Relaxed structures: ScGaN2

Biaxial strain was applied to ScGaN2 in the (0001) plane. Positive strain is tensile. The atoms and the rest of the lattice relaxed, so that the only stress is the imposed one.

ScGaN2 (P3m1), -3% biaxial strain in the (0001) plane, relaxed in PBEsol (Quantum ESPRESSO):
{"group": "P3m1", "cell": {"a": 3.258, "c": 5.393}, "sites": [["Ga", "1b", "1/3", "2/3", 0.5021], ["N", "1a", 0, 0, 0.3898], ["N", "1b", "1/3", "2/3", 0.8625], ["Sc", "1a", 0, 0, 0.9955]]}

ScGaN2 (P3m1), -3% biaxial strain in the (0001) plane, relaxed in PBE (VASP):
{"group": "P3m1", "cell": {"a": 3.289, "c": 5.468}, "sites": [["Ga", "1b", "1/3", "2/3", 0.5028], ["N", "1a", 0, 0, 0.389], ["N", "1b", "1/3", "2/3", 0.8624], ["Sc", "1a", 0, 0, 0.9958]]}

ScGaN2 (P3m1), -3% biaxial strain in the (0001) plane, relaxed in RPBE (SIESTA):
{"group": "P3m1", "cell": {"a": 3.323, "c": 5.505}, "sites": [["Ga", "1b", "1/3", "2/3", 0.5028], ["N", "1a", 0, 0, 0.3871], ["N", "1b", "1/3", "2/3", 0.8653], ["Sc", "1a", 0, 0, 0.9947]]}

ScGaN2 (P3m1), -1.5% biaxial strain in the (0001) plane, relaxed in PBEsol (Quantum ESPRESSO):
{"group": "P3m1", "cell": {"a": 3.308, "c": 5.312}, "sites": [["Ga", "1b", "1/3", "2/3", 0.5002], ["N", "1a", 0, 0, 0.3921], ["N", "1b", "1/3", "2/3", 0.8663], ["Sc", "1a", 0, 0, 0.9913]]}

ScGaN2 (P3m1), -1.5% biaxial strain in the (0001) plane, relaxed in PBE (VASP):
{"group": "P3m1", "cell": {"a": 3.34, "c": 5.394}, "sites": [["Ga", "1b", "1/3", "2/3", 0.5013], ["N", "1a", 0, 0, 0.3909], ["N", "1b", "1/3", "2/3", 0.8659], ["Sc", "1a", 0, 0, 0.992]]}

ScGaN2 (P3m1), -1.5% biaxial strain in the (0001) plane, relaxed in RPBE (SIESTA):
{"group": "P3m1", "cell": {"a": 3.374, "c": 5.43}, "sites": [["Ga", "1b", "1/3", "2/3", 0.5013], ["N", "1a", 0, 0, 0.3889], ["N", "1b", "1/3", "2/3", 0.8688], ["Sc", "1a", 0, 0, 0.9909]]}

ScGaN2 (P3m1), +1.5% biaxial strain in the (0001) plane, relaxed in PBEsol (Quantum ESPRESSO):
{"group": "P3m1", "cell": {"a": 3.409, "c": 5.115}, "sites": [["Ga", "1b", "1/3", "2/3", 0.4952], ["N", "1a", 0, 0, 0.3983], ["N", "1b", "1/3", "2/3", 0.8757], ["Sc", "1a", 0, 0, 0.9808]]}

ScGaN2 (P3m1), +1.5% biaxial strain in the (0001) plane, relaxed in PBE (VASP):
{"group": "P3m1", "cell": {"a": 3.442, "c": 5.222}, "sites": [["Ga", "1b", "1/3", "2/3", 0.4975], ["N", "1a", 0, 0, 0.3956], ["N", "1b", "1/3", "2/3", 0.874], ["Sc", "1a", 0, 0, 0.9829]]}

ScGaN2 (P3m1), +1.5% biaxial strain in the (0001) plane, relaxed in RPBE (SIESTA):
{"group": "P3m1", "cell": {"a": 3.477, "c": 5.265}, "sites": [["Ga", "1b", "1/3", "2/3", 0.4976], ["N", "1a", 0, 0, 0.3933], ["N", "1b", "1/3", "2/3", 0.8767], ["Sc", "1a", 0, 0, 0.9824]]}

ScGaN2 (P3m1), +3% biaxial strain in the (0001) plane, relaxed in PBEsol (Quantum ESPRESSO):
{"group": "P3m1", "cell": {"a": 3.459, "c": 4.985}, "sites": [["Ga", "1b", "1/3", "2/3", 0.491], ["N", "1a", 0, 0, 0.4035], ["N", "1b", "1/3", "2/3", 0.882], ["Sc", "1a", 0, 0, 0.9735]]}

ScGaN2 (P3m1), +3% biaxial strain in the (0001) plane, relaxed in PBE (VASP):
{"group": "P3m1", "cell": {"a": 3.493, "c": 5.117}, "sites": [["Ga", "1b", "1/3", "2/3", 0.4948], ["N", "1a", 0, 0, 0.3991], ["N", "1b", "1/3", "2/3", 0.879], ["Sc", "1a", 0, 0, 0.9771]]}

ScGaN2 (P3m1), +3% biaxial strain in the (0001) plane, relaxed in RPBE (SIESTA):
{"group": "P3m1", "cell": {"a": 3.529, "c": 5.161}, "sites": [["Ga", "1b", "1/3", "2/3", 0.4947], ["N", "1a", 0, 0, 0.3968], ["N", "1b", "1/3", "2/3", 0.8816], ["Sc", "1a", 0, 0, 0.9769]]}

ScGaN2 (P3m1), +3% biaxial strain in the (0001) plane, other dimensions held, relaxed in PBEsol (Quantum ESPRESSO):
{"group": "P3m1", "cell": {"a": 3.459, "c": 5.221}, "sites": [["Ga", "1b", "1/3", "2/3", 0.498], ["N", "1a", 0, 0, 0.3957], ["N", "1b", "1/3", "2/3", 0.8745], ["Sc", "1a", 0, 0, 0.9817]]}

ScGaN2 (P3m1), +3% biaxial strain in the (0001) plane, other dimensions held, relaxed in PBE (VASP):
{"group": "P3m1", "cell": {"a": 3.493, "c": 5.313}, "sites": [["Ga", "1b", "1/3", "2/3", 0.4997], ["N", "1a", 0, 0, 0.3935], ["N", "1b", "1/3", "2/3", 0.8736], ["Sc", "1a", 0, 0, 0.9832]]}

ScGaN2 (P3m1), +3% biaxial strain in the (0001) plane, other dimensions held, relaxed in RPBE (SIESTA):
{"group": "P3m1", "cell": {"a": 3.529, "c": 5.352}, "sites": [["Ga", "1b", "1/3", "2/3", 0.4996], ["N", "1a", 0, 0, 0.3913], ["N", "1b", "1/3", "2/3", 0.8764], ["Sc", "1a", 0, 0, 0.9826]]}
